Relaxed structures: Zn2Cd2SSeTe2

Biaxial strain was applied to Zn2Cd2SSeTe2 in the (001) plane. Positive strain is tensile. Indices refer to the conventional cell of the ordered crystal (Amm2). The atoms and the rest of the lattice relaxed, so that the only stress is the imposed one.

Zn2Cd2SSeTe2 (Amm2), -0.8% biaxial strain in the (001) plane, relaxed in PBEsol (VASP):
{"group": "Amm2", "cell": {"a": 4.167, "b": 8.482, "c": 12.186}, "sites": [["Cd", "4d", 0, 0.2421, 0.8629], ["S", "2a", 0, 0, 0.7393], ["Se", "2a", 0, 0, 0.2422], ["Te", "4e", 0.5, 0.2489, 0.5126], ["Zn", "2b", 0.5, 0, 0.1336], ["Zn", "2b", 0.5, 0, 0.6396]]}

Zn2Cd2SSeTe2 (Amm2), -1.6% biaxial strain in the (001) plane, relaxed in PBEsol (VASP):
{"group": "Amm2", "cell": {"a": 4.133, "b": 8.414, "c": 12.307}, "sites": [["Cd", "4d", 0, 0.2423, 0.8631], ["S", "2a", 0, 0, 0.7395], ["Se", "2a", 0, 0, 0.2419], ["Te", "4e", 0.5, 0.2486, 0.5126], ["Zn", "2b", 0.5, 0, 0.1333], ["Zn", "2b", 0.5, 0, 0.6398]]}

Zn2Cd2SSeTe2 (Amm2), -2.4% biaxial strain in the (001) plane, relaxed in PBEsol (VASP):
{"group": "Amm2", "cell": {"a": 4.099, "b": 8.346, "c": 12.428}, "sites": [["Cd", "4d", 0, 0.2424, 0.8633], ["S", "2a", 0, 0, 0.7396], ["Se", "2a", 0, 0, 0.2418], ["Te", "4e", 0.5, 0.2484, 0.5125], ["Zn", "2b", 0.5, 0, 0.133], ["Zn", "2b", 0.5, 0, 0.64]]}

Zn2Cd2SSeTe2 (Amm2), -2.4% biaxial strain in the (001) plane, other dimensions held, relaxed in PBEsol (VASP):
{"group": "Amm2", "cell": {"a": 4.099, "b": 8.346, "c": 12.063}, "sites": [["Cd", "4d", 0, 0.2416, 0.8627], ["S", "2a", 0, 0, 0.7387], ["Se", "2a", 0, 0, 0.2424], ["Te", "4e", 0.5, 0.2487, 0.5128], ["Zn", "2b", 0.5, 0, 0.1339], ["Zn", "2b", 0.5, 0, 0.6399]]}
